Relaxed structures: GeSi7

The amount of In in GeSi7 was varied, by putting it in place of one Si atom (site 5 of 5) in cells of 32 and 16 atoms. In each cell the atoms and the lattice relaxed.

In substituting for Si (site 5 of 5) in GeSi7 (C2/m), 3.57% In, relaxed in PBE (VASP):
32
Lattice="-7.828 -3.914 0.0038 0.0042 7.825 -5.5286 0.001 -7.8246 -5.528" pbc="T T T"
Si -2.906 -1.963 -10.374
Si -6.872 -3.877 -8.978
Ge -2.946 -3.934 -8.96
Si -2.937 -0.025 -9.008
Si -4.938 -3.935 -7.596
Ge -4.906 -0.006 -7.596
Si -1.007 -0.024 -7.642
Si -0.924 3.916 -7.563
Si -1.073 -3.919 -7.46
Si -0.977 1.91 -6.261
Si -0.972 5.911 -6.252
Si -0.993 -5.899 -6.185
Si -4.881 -5.836 -6.158
Si -4.885 -2.009 -6.217
Si -0.995 -1.929 -6.195
Si -4.878 2.01 -6.228
Si -6.855 -2.117 -4.93
Si -2.92 1.939 -4.872
Si -6.844 2.113 -4.93
Si -6.853 -9.768 -4.826
Si -6.86 -5.884 -4.825
Si -2.929 -5.889 -4.812
Si -2.941 -1.913 -4.839
Si -6.878 -7.827 -3.471
In -6.894 -0.001 -3.495
Si -2.887 0.024 -3.47
Si -6.825 -3.95 -3.449
Ge -2.894 -3.89 -3.439
Si -4.884 -3.889 -2.073
Si -0.955 0.021 -2.11
Ge -4.779 0.007 -1.992
Si -4.876 -1.986 -0.641

In substituting for Si (site 5 of 5) in GeSi7 (C2/m), 7.14% In, relaxed in PBE (VASP):
16
Lattice="0.0065 0 -5.616 0 -7.8444 0 -7.8298 3.9222 0.0093" pbc="T T T"
Si -6.847 -2.1 -5.015
Si -6.847 2.1 -5.015
Si -2.921 -5.904 -4.891
Si -2.921 -1.941 -4.891
Si -6.849 -3.922 -3.502
Ge -2.891 -3.922 -3.491
In -6.895 0 -3.541
Si -2.939 0 -3.528
Si -1.002 0 -2.17
Si -4.889 -3.922 -2.129
Ge -4.797 0 -1.982
Si -1.05 -3.922 -1.928
Si -1.013 -5.951 -0.707
Si -4.857 -2.034 -0.678
Si -1.013 -1.893 -0.707
Si -4.857 2.034 -0.678
